Orthorhombic LuNiGe2 from first principles

The starting structure is Materials Project mp-638051.

VASP relaxed the atoms and the lattice in PBE, with PBE PAW potentials (Ni_pv, Ge_d, Lu_3), a 520 eV cutoff, Gaussian smearing of 0.1 eV and 6×6×6 k-points along the computed cell's own vectors. The spins are collinear and spin–orbit coupling is left out, so no moment has an orbital part. An atom's moment is the part within a sphere round it, so the atoms' moments needn't add up to the cell's.

Computing times, on virtual CPUs of a shared server
Method | k-points | Work | Runs | Total CPU time
PBE (VASP) | 6×6×6 | 1 cell of 16 atoms, relaxed | 4 | 5.2 h
A total includes any relaxation, mostly from another method's geometry, and further runs for band edges, spin states, other properties or references, whose cells and meshes can differ.

The PBE formation energy is against the pure elements, each relaxed by the same method, and has no fitted corrections. In a test on known compounds, such values lay typically 0.05 eV per atom from measured enthalpies, and over 0.18 in one case of ten. It doesn't show whether the crystal is stable against other compounds.

Net spin moment of the 16-atom cell: PBE gives 0.00 μB
Formation energy: PBE gives −0.651 eV/atom
Volume: PBE gives 17.21 Å³ per atom

In PBE the state given has no atom with a moment of 0.1 μB or more, and no gap or one of under 0.1 eV. Its spins started with sizes of 1.5 μB on Ni. The crystal was first relaxed from a start with parallel spins, and two other patterns of signs were then tried at that geometry. Both ended with much the same moments as the first. An order that wasn't tried may lie lower. The relaxation kept the symmetry of the atoms and their starting spins. Any distortions of under 0.02 Å were then averaged out.

The crystal is orthorhombic (Immm). Its 16-atom cell in extended XYZ format, in Å:
16
Lattice="-4.1178 0 0 0 8.4578 0 2.0589 -4.2289 -7.9079" pbc="T T T"
Ni -2.059 2.128 -5.581
Ni 0 2.101 -2.327
Ni -2.059 -2.128 -5.581
Ni 0 6.356 -2.327
Ge -2.059 2.894 -3.109
Ge -2.059 0 -6.653
Ge -2.059 4.229 -6.689
Ge 0 1.335 -4.799
Ge 0 0 -1.219
Ge -2.059 5.564 -3.109
Ge 0 4.229 -1.255
Ge 0 -1.335 -4.799
Lu -2.059 2.01 0
Lu -2.059 6.448 0
Lu -2.059 0 -3.218
Lu 0 4.229 -4.69

Spin moments in μB, in the same order of atoms:
PBE: 0.00 0.00 0.00 0.00 0.00 0.00 0.00 0.00 0.00 0.00 0.00 0.00 0.00 0.00 0.00 0.00

The measured lattice constant a is 4.0924 Å at 295 K (Salvador et al., 2004; one of 2 reports), while PBE gives 4.118 Å. The measured lattice constant b is 8.418 Å at 295 K (Salvador et al., 2004; one of 2 reports), while PBE gives 8.458 Å. The measured lattice constant c is 15.742 Å at 295 K (Salvador et al., 2004; one of 2 reports), while PBE gives 15.816 Å.